Computed properties of BaSrCuWO6 (I-4)

This crystal was derived from Sr2CuWO6 (I4/m) by replacing 50% of the Sr by Ba in an ordered pattern.

Method
PBE: plane-wave DFT (VASP), gave the structure
SevenNet-0: machine-learned potential, relaxed for itself
PBEsol: plane-wave DFT (Quantum ESPRESSO), at the PBE geometry

Computing times, on virtual CPUs of a shared server
Method | k-points | One run
PBE (VASP) | 9×9×9 | not given
PBEsol (Quantum ESPRESSO) | 9×9×9 | 8.5 min on 16 CPUs
TPSS (VASP) | 9×9×9 | not given
SevenNet-0 | n/a | under 1 s on 1 CPU
One run is the wall time to compute the 10-atom cell from scratch, at fixed geometry with those k-points, plus any analysis of its bands, orbitals and charges, which differs between methods.

PBE often misses the gap of magnetic compounds like this one. The density of states is a broadened average over interpolated bands, and can be 20% or more from the value at the Fermi level itself. The spins were started parallel, and another order may lie lower. A review of the runs doubts the density of states, as the average over energy may be far from the value at the Fermi level itself, and can even change the other way.

Properties
Property | Method and value
Formation energy (eV/atom) | PBE gives −2.248
Spin moment per atom (μB) | PBE gives 0.09, PBEsol gives 0.08
Volume per atom (Å³) | PBE gives 13.43, SevenNet-0 gives 13.58
Bulk modulus (GPa) | SevenNet-0 gives 112
Density of states within 0.4 eV of E_F (states/eV per atom) | PBE gives 0.12, PBEsol gives 0.16

It has no band gap in PBE, and the states at the Fermi level are mainly Cu d and O p. Local-orbital vdW-DF-cx in the program SIESTA disagrees on the density of states within 0.4 eV of E_F, giving 0.31 states/eV per atom.

Stability
At 0 K, SevenNet-0 finds no imaginary vibration in a supercell of 80 atoms. Its PBE energy of mixing from Sr2CuWO6 and Ba2CuWO6 in the I4/m structure is +8 meV/atom.

Structure
data_BaSrCuWO6
_symmetry_space_group_name_H-M 'I-4'
_symmetry_Int_Tables_number 82
_cell_length_a 5.499
_cell_length_b 5.499
_cell_length_c 8.881
_cell_angle_alpha 90
_cell_angle_beta 90
_cell_angle_gamma 90
loop_
_atom_site_label
_atom_site_fract_x
_atom_site_fract_y
_atom_site_fract_z
O1 0.2065 0.2866 0.0079
O2 0 0 0.2184
Cu1 0 0 0.5
Ba1 0.5 0 0.25
Sr1 0 0.5 0.25
W1 0 0 0